K2SrPb2Se4 (C2/m)

This crystal was derived from Cs2SrPb2Se4 (C2/m) by replacing Cs by K.

Method
We optimised the atoms and lattice with plane-wave r2SCAN in our DFT code, keeping the symmetry. For comparison we relaxed it with the hybrid HSE06 (our DFT code), PBEsol (our DFT code) and the machine-learned potential SevenNet-l3i5.

Computing times, on virtual CPUs of a shared AMD EPYC server
Method | k-points | One run
r2SCAN (our DFT code) | 6×3×6 | 96 s on 1 CPU
PBEsol (our DFT code) | 6×3×6 | 71 s on 1 CPU
r2SCAN+rVV10 (our DFT code) | 6×3×6 | 68 s on 2 CPUs
TASK (GPAW) | 6×3×6 | not given
HSE06 (our DFT code) | 4×2×4 | 1.7 min on 2 CPUs
r2SCAN0 (VASP) | 3×2×3 | not given
SevenNet-l3i5 | n/a | under 1 s on 1 CPU
One run is the wall time to compute the 9-atom cell from scratch, at fixed geometry with those k-points, plus any analysis of its bands, orbitals and charges, which differs between methods. Semilocal runs correct the energies, forces and stresses of HSE06 (our DFT code) for a coarse k-mesh, and a single run's time leaves them out.

Spin-orbit coupling is left out of the properties listed below, though the crystal holds Pb. The HSE06 k-mesh is coarse, which can put its gap about 0.05 eV off.

Structure
The crystal is monoclinic (C2/m). Its primitive cell in fractional coordinates:
a, b, c = 4.316, 8.558, 9.433 Å; α, β, γ = 116.88°, 103.22°, 90°
Se 0.1873 0.2631 0.3747
Se 0.8127 0.7369 0.6253
Se 0.4641 0.2243 0.9282
Se 0.5359 0.7757 0.0718
Sr 0 0 0
K 0.1112 0.5441 0.2223
K 0.8888 0.4559 0.7777
Pb 0.3083 0.9467 0.6165
Pb 0.6917 0.0533 0.3835

K has 5 Se at 3.30 to 3.61 Å; Sr has 6 Se at 3.12 to 3.15 Å; Pb has 3 Se at 2.74 to 2.83 Å.

Stability
At 0 K, r2SCAN finds no imaginary vibration at the zone centre.

Properties
Property | r2SCAN | HSE06 | PBEsol | SevenNet-l3i5
Band gap (eV) | 1.36 | 1.65 | 1.02 | n/a
Formation energy (eV/atom) | −1.235 | −1.143 | −1.019 | −1.062
Volume per atom (Å³) | 33.37 | 34.28 | 32.12 | 35.14
Bulk modulus (GPa) | n/a | n/a | 19 | 17
Harmonic-mean electron mass (m_e) | 0.323 | n/a | 0.275 | n/a
Shear modulus (GPa) | n/a | n/a | 9 | 5
Debye temperature from elasticity (K) | n/a | n/a | 135 | 101

In r2SCAN the gap is direct; the valence edge is mainly Se p. r2SCAN0 typically makes a semiconductor's gap 0.7 eV too wide. The hybrid r2SCAN0 in the program VASP disagrees on the band gap, giving 2.41 eV.